TaZr2TiN2 (Amm2)

TaZr2TiN2 was derived from HfZr2TiN2 (Amm2; itself made from Ti2N by substitution) by replacing Hf by Ta.

Method
We optimised the atoms and lattice with plane-wave r2SCAN in VASP, keeping the symmetry. For comparison we relaxed it with PBEsol (VASP).

Computing times, on virtual CPUs of a shared AMD EPYC server
Method | k-points | One run
r2SCAN (VASP) | 11×7×7 | not given
PBEsol (VASP) | 11×7×7 | not given
SCAN (VASP) | 11×7×7 | not given
mBEEF (VASP) | 11×7×7 | not given
HSE06 (VASP) | 10×6×6 | not given
PBEsol+DMFT (w2dynamics) | 14×8×8 | 8.3 min on 8 CPUs
One run is the wall time to compute the 6-atom cell from scratch, at fixed geometry with those k-points, plus any analysis of its bands, orbitals and charges, which differs between methods. HSE06 (VASP) takes its exact exchange from every second k-point along each axis. DMFT's k-points and times are for primitive cells, which can have fewer atoms, and one run covers its bands and all the iterations of its loop.

Optical values are for the mean permittivity over polarisations, from direct transitions, broadened by 0.1 eV or more, and lack excitons, local fields and phonons. They have a k-mesh of their own (18×12×12), which can leave them a few per cent off. Free electrons have Gaussian fillings of 0.2 eV here, and an assumed damping of 0.1 eV. In tests on known metals, the reflectance of orange or red light was typically 5 points off, but up to 30 in coloured ones such as copper and gold. In tests on known crystals, the index and extinction at 193 nm were typically 0.1 off, and at times 0.6.

Properties
Property | Method and value
Formation energy (eV/atom) | r2SCAN gives −1.303, PBEsol gives −1.310
Volume per atom (Å³) | r2SCAN gives 14.48, PBEsol gives 14.16
Reflectance at 589 nm (%) | r2SCAN gives 49.2, PBEsol gives 50.9
Refractive index at 589 nm | r2SCAN gives 3.29, PBEsol gives 3.36
Extinction coefficient at 193 nm | r2SCAN gives 2.08, PBEsol gives 2.15

It has no band gap in r2SCAN, and the states at the Fermi level are mainly Zr d, Ti d and Ta d. It has none in HSE06 either. Dynamical mean-field theory (PBEsol+DMFT in w2dynamics; U = 4.6 eV and J = 0.57 eV on Ti d; a static U of 6 eV on N p) describes the paramagnet at 600 K. Such results depend on U and J, and some true Mott insulators stay metals. The paramagnet is a Fermi liquid. It has a mass enhancement of 1.0 and no large unscreened d moment.

Stability
At 0 K, the machine-learned potential PET-OMat-S finds it unstable, with imaginary vibration at the zone centre (down to 93i cm⁻¹).

Structure
The crystal is orthorhombic (Amm2). Its primitive cell in JSON:
{"lattice_angstrom": [[-3.175, 0.0, 0.0], [0.0, 3.8521, -3.5507], [0.0, -3.8521, -3.5507]], "species": ["N", "N", "Ti", "Zr", "Zr", "Ta"], "fractional": [[0.5, 0.5055, 0.5055], [0.0, 0.9921, 0.9921], [0.5, 0.8001, 0.8001], [0.0, 0.7086, 0.2916], [0.0, 0.2916, 0.7086], [0.5, 0.2021, 0.2021]]}